Relaxed structures: In4GaAs5

One point defect at a time was put into In4GaAs5: As vacancy (next to 4 In); In vacancy. The perfect cell has 40 atoms. Its lattice was held, and the atoms relaxed.

In4GaAs5 (I-4), relaxed in r2SCAN+D3(BJ):
{"group": "I-4", "cell": {"a": 9.465, "c": 5.993}, "sites": [["As", "2a", 0, 0, 0], ["As", "8g", 0.094, 0.3087, 0.5159], ["Ga", "2d", 0, 0.5, 0.75], ["In", "8g", 0.1007, 0.796, 0.2494]]}

A neutral As vacancy (next to 4 In) in In4GaAs5 (I-4), 40-atom cell, relaxed in r2SCAN:
{"group": "I-4", "cell": {"a": 13.451, "c": 12.043}, "sites": [["As", "2b", 0, 0, 0.5], ["As", "2c", 0, 0.5, 0.25], ["As", "2d", 0, 0.5, 0.75], ["As", "8g", 0.1055, 0.7007, 0.5083], ["As", "8g", 0.1057, 0.198, 0.7623], ["As", "8g", 0.1059, 0.1977, 0.2521], ["As", "8g", 0.1094, 0.7055, 0.0076], ["Ga", "8g", 0.2473, 0.7505, 0.6281], ["In", "8g", 0.046, 0.8646, 0.8914], ["In", "8g", 0.0496, 0.3474, 0.1243], ["In", "8g", 0.0511, 0.8471, 0.3748], ["In", "8g", 0.0534, 0.3463, 0.628]]}

A neutral As vacancy (next to 4 In) in In4GaAs5 (I-4), 40-atom cell, relaxed in PBEsol:
{"group": "I-4", "cell": {"a": 13.41, "c": 12.006}, "sites": [["As", "2b", 0, 0, 0.5], ["As", "2c", 0, 0.5, 0.25], ["As", "2d", 0, 0.5, 0.75], ["As", "8g", 0.1049, 0.1976, 0.7632], ["As", "8g", 0.105, 0.7006, 0.5079], ["As", "8g", 0.1057, 0.1967, 0.2508], ["As", "8g", 0.1099, 0.7058, 0.0076], ["Ga", "8g", 0.2466, 0.7505, 0.6288], ["In", "8g", 0.0455, 0.8666, 0.8942], ["In", "8g", 0.0493, 0.3473, 0.1241], ["In", "8g", 0.0511, 0.8473, 0.3744], ["In", "8g", 0.0536, 0.3461, 0.6284]]}

A neutral As vacancy (next to 4 In) in In4GaAs5 (I-4), 40-atom cell, relaxed in r2SCAN+D3(BJ):
{"group": "I-4", "cell": {"a": 13.385, "c": 11.985}, "sites": [["As", "2a", 0, 0, 0], ["As", "2b", 0, 0, 0.5], ["As", "2c", 0, 0.5, 0.25], ["As", "8g", 0.1051, 0.6977, 0.5133], ["As", "8g", 0.1053, 0.2008, 0.2582], ["As", "8g", 0.1059, 0.697, 0.0011], ["As", "8g", 0.1099, 0.2055, 0.7577], ["Ga", "8g", 0.2468, 0.2506, 0.3786], ["In", "8g", 0.0456, 0.3663, 0.6439], ["In", "8g", 0.0495, 0.8474, 0.8741], ["In", "8g", 0.0511, 0.3472, 0.1244], ["In", "8g", 0.0536, 0.846, 0.3784]]}

A neutral In vacancy in In4GaAs5 (I-4), 40-atom cell, relaxed in r2SCAN:
39
Lattice="0 -9.5113 6.0214 -9.5113 0 6.0214 0 -9.5113 -6.0214" pbc="T T T"
As -0.004 -9.516 -5.993
As -2.91 -10.399 -2.909
As -0.693 -6.638 -2.945
In -2.769 -5.78 -1.555
In -0.878 -11.354 -1.465
Ga -4.756 -9.527 -1.506
As -5.684 -11.354 -0.086
As -3.873 -7.711 -0.065
As -1.786 -13.347 0.095
As -1.838 -3.886 0.09
In -1.836 -8.578 1.414
In -3.796 -12.334 1.502
In -3.796 -2.817 1.521
In -1.889 -17.975 1.572
Ga -0.021 -14.314 1.558
In -7.541 -10.406 1.571
In -5.77 -6.768 1.595
As -8.601 -12.458 2.902
As -0.901 -6.58 2.915
As -4.759 -14.303 2.98
As -4.788 -4.754 3.026
As -2.927 -10.383 3.067
As -6.767 -8.549 3.289
In -8.554 -17.091 4.529
In -6.678 -13.318 4.517
In -0.977 -11.451 4.533
Ga -4.799 -9.472 4.469
In -2.824 -5.698 4.513
In -6.775 -3.873 4.55
As -9.343 -9.262 5.817
As -5.636 -11.32 5.923
As -3.851 -7.688 5.942
As -7.846 -5.853 5.966
As -7.686 -15.167 6.136
In -7.629 -10.421 7.454
In -5.802 -6.69 7.451
Ga -9.477 -4.798 7.484
As -8.633 -12.425 8.918
As -6.577 -8.623 9.112

A neutral In vacancy in In4GaAs5 (I-4), 40-atom cell, relaxed in PBEsol:
39
Lattice="0 -9.4825 6.0032 -9.4825 0 6.0032 0 -9.4825 -6.0032" pbc="T T T"
As -0.007 -9.486 -5.965
As -2.893 -10.373 -2.891
As -0.626 -6.658 -2.87
In -2.755 -5.779 -1.561
Ga -4.748 -9.504 -1.501
In -0.854 -11.311 -1.446
As -5.681 -11.326 -0.076
As -3.866 -7.692 -0.056
As -1.77 -13.304 0.1
As -1.836 -3.882 0.083
In -1.804 -8.559 1.387
In -3.784 -12.297 1.497
In -3.784 -2.809 1.517
In -1.875 -17.909 1.591
Ga -0.029 -14.295 1.578
In -7.512 -10.353 1.589
In -5.76 -6.761 1.605
As -8.571 -12.424 2.886
As -0.898 -6.561 2.901
As -4.743 -14.271 2.965
As -2.917 -10.339 3.048
As -4.78 -4.74 3.023
As -6.809 -8.486 3.339
Ga -4.791 -9.427 4.448
In -8.528 -17.04 4.516
In -6.653 -13.279 4.503
In -0.98 -11.414 4.519
In -2.812 -5.676 4.502
In -6.771 -3.868 4.544
As -9.274 -9.154 5.723
As -5.62 -11.279 5.904
As -3.831 -7.66 5.937
As -7.857 -5.907 5.88
As -7.662 -15.123 6.124
In -7.631 -10.372 7.406
In -5.807 -6.66 7.409
Ga -9.431 -4.798 7.439
As -8.61 -12.378 8.883
As -6.563 -8.596 9.073

A neutral In vacancy in In4GaAs5 (I-4), 40-atom cell, relaxed in r2SCAN+D3(BJ):
39
Lattice="0 -9.465 5.9926 -9.465 0 5.9926 0 -9.465 -5.9926" pbc="T T T"
As -0.004 -9.47 -5.961
As -2.894 -10.351 -2.89
As -0.664 -6.619 -2.907
In -2.754 -5.759 -1.551
In -0.864 -11.297 -1.454
Ga -4.736 -9.484 -1.498
As -5.662 -11.302 -0.084
As -3.86 -7.676 -0.061
As -1.772 -13.281 0.098
As -1.832 -3.87 0.087
In -1.818 -8.538 1.398
In -3.778 -12.274 1.494
In -3.778 -2.802 1.514
In -1.874 -17.885 1.576
Ga -0.022 -14.252 1.56
In -7.5 -10.347 1.574
In -5.746 -6.739 1.594
As -8.557 -12.401 2.883
As -0.897 -6.548 2.898
As -4.735 -14.239 2.962
As -2.914 -10.326 3.049
As -4.768 -4.729 3.014
As -6.757 -8.492 3.299
Ga -4.777 -9.418 4.446
In -8.512 -17.008 4.507
In -6.643 -13.255 4.495
In -0.976 -11.394 4.511
In -2.808 -5.668 4.492
In -6.751 -3.857 4.53
As -9.282 -9.187 5.761
As -5.607 -11.262 5.892
As -3.826 -7.65 5.92
As -7.823 -5.85 5.913
As -7.649 -15.094 6.11
In -7.599 -10.364 7.409
In -5.782 -6.656 7.406
Ga -9.427 -4.78 7.439
As -8.594 -12.359 8.871
As -6.546 -8.581 9.065
